Relaxed structures: WMo

In WMo, a fraction x of the Mo atoms was replaced by Ta. Every composition used one cell of 8 atoms with 4 of these sites, and the atoms and the lattice relaxed.

WMo (Ama2), relaxed in PBE (SIESTA):
{"group": "Ama2", "cell": {"a": 5.083, "b": 7.158, "c": 7.16}, "sites": [["Mo", "4b", 0.25, 0.1254, 0.1245], ["Mo", "4b", 0.25, 0.2507, 0.75], ["W", "4a", 0, 0, 0.501], ["W", "4b", 0.25, 0.3753, 0.3745]]}

W4TaMo3 (Pm), relaxed in PBEsol (GPAW):
{"group": "Pm", "cell": {"a": 5.024, "b": 5.048, "c": 5.055, "beta": 90.01}, "sites": [["Mo", "1a", 0.7501, 0, 0.0028], ["Mo", "1a", 0.9994, 0, 0.5051], ["Mo", "1b", 0.5004, 0.5, 0.9954], ["Ta", "1b", 0.0004, 0.5, 0.2497], ["W", "1a", 0.2508, 0, 0.0029], ["W", "1b", 0.001, 0.5, 0.7493], ["W", "2c", 0.499, 0.2499, 0.4975]]}

W4TaMo3 (Pm), relaxed in PBE (SIESTA):
{"group": "Pm", "cell": {"a": 5.08, "b": 5.104, "c": 5.11, "beta": 90.01}, "sites": [["Mo", "1a", 0.7501, 0, 0.0028], ["Mo", "1a", 0.9995, 0, 0.505], ["Mo", "1b", 0.5003, 0.5, 0.9954], ["Ta", "1b", 0.0004, 0.5, 0.2497], ["W", "1a", 0.2507, 0, 0.0031], ["W", "1b", 0.0011, 0.5, 0.7494], ["W", "2c", 0.499, 0.25, 0.4973]]}

W2TaMo (Ama2), relaxed in PBEsol (GPAW):
{"group": "Ama2", "cell": {"a": 5.091, "b": 7.166, "c": 7.172}, "sites": [["Mo", "4b", 0.25, 0.126, 0.1239], ["Ta", "4b", 0.25, 0.2526, 0.75], ["W", "4a", 0, 0, 0.5023], ["W", "4b", 0.25, 0.3759, 0.3738]]}

W2TaMo (Ama2), relaxed in PBE (SIESTA):
{"group": "Ama2", "cell": {"a": 5.147, "b": 7.245, "c": 7.252}, "sites": [["Mo", "4b", 0.25, 0.1259, 0.124], ["Ta", "4b", 0.25, 0.2526, 0.75], ["W", "4a", 0, 0, 0.5022], ["W", "4b", 0.25, 0.3759, 0.3739]]}

W4Ta3Mo (Pm), relaxed in PBEsol (GPAW):
{"group": "Pm", "cell": {"a": 5.088, "b": 5.109, "c": 5.121, "beta": 90.05}, "sites": [["Mo", "1b", 0.25, 0.5, 0.0045], ["Ta", "1a", 0.4975, 0, 0.9932], ["Ta", "1a", 0.9984, 0, 0.2497], ["Ta", "1b", 0.0026, 0.5, 0.5072], ["W", "1a", 0.9978, 0, 0.7495], ["W", "1b", 0.7493, 0.5, 0.0049], ["W", "2c", 0.5022, 0.2502, 0.4955]]}

W4Ta3Mo (Pm), relaxed in PBE (SIESTA):
{"group": "Pm", "cell": {"a": 5.144, "b": 5.166, "c": 5.178, "beta": 90.06}, "sites": [["Mo", "1b", 0.2499, 0.5, 0.0048], ["Ta", "1a", 0.4973, 0, 0.9929], ["Ta", "1a", 0.9983, 0, 0.2497], ["Ta", "1b", 0.0028, 0.5, 0.5076], ["W", "1a", 0.9976, 0, 0.7494], ["W", "1b", 0.7494, 0.5, 0.0055], ["W", "2c", 0.5023, 0.2501, 0.4951]]}

WTa (Ama2), relaxed in r2SCAN (VASP):
{"group": "Ama2", "cell": {"a": 5.167, "b": 7.305, "c": 7.324}, "sites": [["Ta", "4b", 0.25, 0.1233, 0.1272], ["Ta", "4b", 0.25, 0.2425, 0.7499], ["W", "4a", 0, 0, 0.4948], ["W", "4b", 0.25, 0.372, 0.3781]]}

WTa (Ama2), relaxed in PBEsol (GPAW):
{"group": "Ama2", "cell": {"a": 5.132, "b": 7.26, "c": 7.282}, "sites": [["Ta", "4b", 0.25, 0.1234, 0.1271], ["Ta", "4b", 0.25, 0.2426, 0.7499], ["W", "4a", 0, 0, 0.495], ["W", "4b", 0.25, 0.372, 0.3781]]}

WTa (Ama2), relaxed in PBE (SIESTA):
{"group": "Ama2", "cell": {"a": 5.189, "b": 7.337, "c": 7.362}, "sites": [["Ta", "4b", 0.25, 0.1232, 0.1272], ["Ta", "4b", 0.25, 0.2422, 0.7498], ["W", "4a", 0, 0, 0.4947], ["W", "4b", 0.25, 0.3719, 0.3782]]}
